Relaxed structures: ScZnSi

The amount of Ti in ScZnSi was varied, by putting it in place of one Sc atom in cells of 36, 18 and 12 atoms. In each cell the atoms and the lattice relaxed.

ScZnSi (P-6m2), relaxed in LDA (GPAW):
{"group": "P-6m2", "cell": {"a": 4.085, "c": 3.199}, "sites": [["Sc", "1e", "2/3", "1/3", 0], ["Si", "1b", 0, 0, 0.5], ["Zn", "1d", "1/3", "2/3", 0.5]]}

ScZnSi (P-6m2), relaxed in r2SCAN+D3(BJ)-ATM (our DFT code):
{"group": "P-6m2", "cell": {"a": 4.121, "c": 3.287}, "sites": [["Sc", "1e", "2/3", "1/3", 0], ["Si", "1b", 0, 0, 0.5], ["Zn", "1d", "1/3", "2/3", 0.5]]}

Ti substituting for Sc in ScZnSi (P-6m2), 8.33% Ti, relaxed in PBE (our DFT code):
{"group": "P-6m2", "cell": {"a": 8.361, "c": 9.72}, "sites": [["Sc", "2g", 0, 0, 0.3327], ["Sc", "3j", 0.5028, 0.0056, 0], ["Sc", "6n", 0.0026, 0.5013, 0.3308], ["Si", "1f", "2/3", "1/3", 0.5], ["Si", "2i", "2/3", "1/3", 0.1673], ["Si", "3k", 0.1668, 0.3337, 0.5], ["Si", "6n", 0.1652, 0.3304, 0.1595], ["Ti", "1a", 0, 0, 0], ["Zn", "1d", "1/3", "2/3", 0.5], ["Zn", "2h", "1/3", "2/3", 0.1592], ["Zn", "3k", 0.3338, 0.1669, 0.5], ["Zn", "6n", 0.3318, 0.1659, 0.1682]]}

Ti substituting for Sc in ScZnSi (P-6m2), 8.33% Ti, relaxed in r2SCAN+D3(BJ)-ATM (our DFT code):
{"group": "P-6m2", "cell": {"a": 8.246, "c": 9.717}, "sites": [["Sc", "2g", 0, 0, 0.3327], ["Sc", "3j", 0.5031, 0.0063, 0], ["Sc", "6n", 0.003, 0.5015, 0.3304], ["Si", "1f", "2/3", "1/3", 0.5], ["Si", "2i", "2/3", "1/3", 0.1679], ["Si", "3k", 0.167, 0.3339, 0.5], ["Si", "6n", 0.1651, 0.3303, 0.1599], ["Ti", "1a", 0, 0, 0], ["Zn", "1d", "1/3", "2/3", 0.5], ["Zn", "2h", "1/3", "2/3", 0.1569], ["Zn", "3k", 0.3339, 0.167, 0.5], ["Zn", "6n", 0.3318, 0.1659, 0.1675]]}

Ti substituting for Sc in ScZnSi (P-6m2), 16.7% Ti, relaxed in PBE (our DFT code):
{"group": "P-62m", "cell": {"a": 7.23, "c": 6.432}, "sites": [["Sc", "1b", 0, 0, 0.5], ["Sc", "2c", "1/3", "2/3", 0], ["Sc", "2d", "1/3", "2/3", 0.5], ["Si", "6i", 0, 0.3305, 0.2418], ["Ti", "1a", 0, 0, 0], ["Zn", "6i", 0, 0.6665, 0.2516]]}

Ti substituting for Sc in ScZnSi (P-6m2), 16.7% Ti, relaxed in r2SCAN+D3(BJ)-ATM (our DFT code):
{"group": "P-62m", "cell": {"a": 7.138, "c": 6.408}, "sites": [["Sc", "1b", 0, 0, 0.5], ["Sc", "2c", "1/3", "2/3", 0], ["Sc", "2d", "1/3", "2/3", 0.5], ["Si", "6i", 0, 0.3308, 0.2434], ["Ti", "1a", 0, 0, 0], ["Zn", "6i", 0, 0.6667, 0.2493]]}

Ti substituting for Sc in ScZnSi (P-6m2), 25% Ti, relaxed in PBE (our DFT code):
12
Lattice="-2.0825 -3.607 -3.2226 2.0825 3.607 -3.2226 6.215 -3.5882 3.2226" pbc="T T T"
Si 2.055 -1.187 -4.77
Zn 4.157 -2.4 -1.827
Si 2.055 -1.187 -1.676
Si 4.143 -4.796 -1.611
Zn -0.014 -2.397 -1.611
Si 6.225 -1.189 -1.611
Zn 2.069 1.21 -1.611
Sc 6.155 -3.553 0
Sc 2.128 -3.48 0
Sc 4.078 -0.103 0
Ti 0.084 -0.048 0
Zn 4.157 -2.4 1.827

Ti substituting for Sc in ScZnSi (P-6m2), 25% Ti, relaxed in r2SCAN+D3(BJ)-ATM (our DFT code):
12
Lattice="-2.0558 -3.5607 -3.2054 2.0558 3.5607 -3.2054 6.1417 -3.5459 3.2054" pbc="T T T"
Si 2.032 -1.173 -4.75
Zn 4.107 -2.371 -1.804
Si 2.032 -1.173 -1.661
Si 4.096 -4.739 -1.603
Zn -0.012 -2.367 -1.603
Si 6.152 -1.178 -1.603
Zn 2.044 1.194 -1.603
Sc 6.087 -3.514 0
Sc 2.098 -3.446 0
Sc 4.033 -0.094 0
Ti 0.075 -0.043 0
Zn 4.107 -2.371 1.804
